Relaxed structures: CsH

One point defect at a time was put into CsH: Cs vacancy; Cs interstitial. The perfect cell has 32 atoms. Its lattice was held, and the atoms relaxed.

A neutral Cs vacancy in CsH (Pm-3m), 32-atom cell, relaxed in PBE (Quantum ESPRESSO):
{"group": "Fm-3m", "cell": {"a": 15.4}, "sites": [["Cs", "4b", 0, 0, 0.5], ["Cs", "8c", 0.25, 0.25, 0.25], ["Cs", "24d", 0, 0.25, 0.25], ["Cs", "24e", 0, 0, 0.2249], ["H", "32f", 0.1267, 0.1267, 0.3733], ["H", "32f", 0.1303, 0.1303, 0.1303]]}

A neutral Cs interstitial in CsH (Pm-3m), 32-atom cell, spin-polarized, relaxed in PBE (Quantum ESPRESSO):
{"group": "Fmm2", "cell": {"a": 15.4, "b": 15.4, "c": 15.4}, "sites": [["Cs", "4a", 0, 0, 0.203], ["Cs", "8c", 0, 0.112, 0.615], ["Cs", "8c", 0, 0.1188, 0.844], ["Cs", "8c", 0, 0.1385, 0.3798], ["Cs", "8c", 0, 0.1679, 0.0703], ["Cs", "16e", 0.2479, 0.1247, 0.8893], ["Cs", "16e", 0.2498, 0.1248, 0.1395], ["H", "8d", 0.115, 0, 0.7415], ["H", "8d", 0.1172, 0, 0.0104], ["H", "8d", 0.1259, 0, 0.5079], ["H", "8d", 0.1612, 0, 0.278], ["H", "16e", 0.1224, 0.2454, 0.7465], ["H", "16e", 0.1328, 0.2317, 0.4973]]}
